BaCaSn2O6 (Amm2)

BaCaSn2O6 was derived from BaSrTi2O6 (Amm2; itself made from BaTiO3 by substitution) by replacing Sr by Ca, then replacing Ti by Sn.

How was it computed?
The geometry is from PBEsol (VASP, 520 eV cutoff) under symmetry constraints. Values from the machine-learned potential SevenNet-0 follow a separate relaxation.

Computing times, on virtual CPUs of a shared server
Method | k-points | One run
PBEsol (VASP) | 9×6×6 | 4.8 min on 1 CPU
SevenNet-0 | n/a | under 1 s on 1 CPU
One run is the wall time to compute the 10-atom cell from scratch, at fixed geometry with those k-points, plus any analysis of its bands, orbitals and charges, which differs between methods.

A machine-learned potential finds that this structure, once disturbed, distorts and gains at least 22 meV per atom.

Where are the atoms?
The crystal is orthorhombic (Amm2). Its primitive cell in JSON:
{"lattice_angstrom": [[4.1027, 0.0, 0.0], [0.0, 4.03, 4.1152], [0.0, -4.03, 4.1152]], "species": ["O", "O", "O", "O", "O", "O", "Sn", "Sn", "Ca", "Ba"], "fractional": [[0.0, 0.1866, 0.1866], [0.5, 0.4622, 0.9941], [0.0, 0.2646, 0.6655], [0.0, 0.7606, 0.7606], [0.5, 0.9941, 0.4622], [0.0, 0.6655, 0.2646], [0.0, 0.4656, 0.9574], [0.0, 0.9574, 0.4656], [0.5, 0.4172, 0.4172], [0.5, 0.9662, 0.9662]]}

What does the calculation predict?
Property | Method and value
Band gap (eV) | PBEsol gives 1.50
Formation energy (eV/atom) | PBEsol gives −2.273, SevenNet-0 gives −2.191
Volume per atom (Å³) | PBEsol gives 13.61, SevenNet-0 gives 14.09
Bulk modulus (GPa) | SevenNet-0 gives 130

In PBEsol the gap is indirect; the valence edge is mainly O p; the conduction edge is mainly Sn s, O p and O s. Local-orbital revPBE in the program SIESTA disagrees on the band gap, giving 0.90 eV.

What is known of its stability?
At 0 K, SevenNet-0 finds it unstable, with imaginary vibration in a supercell of 80 atoms (down to 103i cm⁻¹).